Relaxed structures: HfV2

In HfV2, every V atom was replaced by Cr or Ta. Each began in the structure of HfV2, and the atoms and the lattice relaxed within its symmetry.

HfCr2 (Fd-3m), relaxed in PBE:
{"group": "Fd-3m", "origin": 2, "cell": {"a": 7.092}, "sites": [["Cr", "16c", 0, 0, 0], ["Hf", "8b", 0.125, 0.125, 0.625]]}

HfTa2 (Fd-3m), relaxed in PBE:
{"group": "Fd-3m", "origin": 2, "cell": {"a": 7.843}, "sites": [["Hf", "8b", 0.125, 0.125, 0.625], ["Ta", "16c", 0, 0, 0]]}

HfTa2 (Fd-3m), held on the lattice of HfV2, relaxed in PBE:
{"group": "Fd-3m", "origin": 2, "cell": {"a": 7.318}, "sites": [["Hf", "8b", 0.125, 0.125, 0.625], ["Ta", "16c", 0, 0, 0]]}
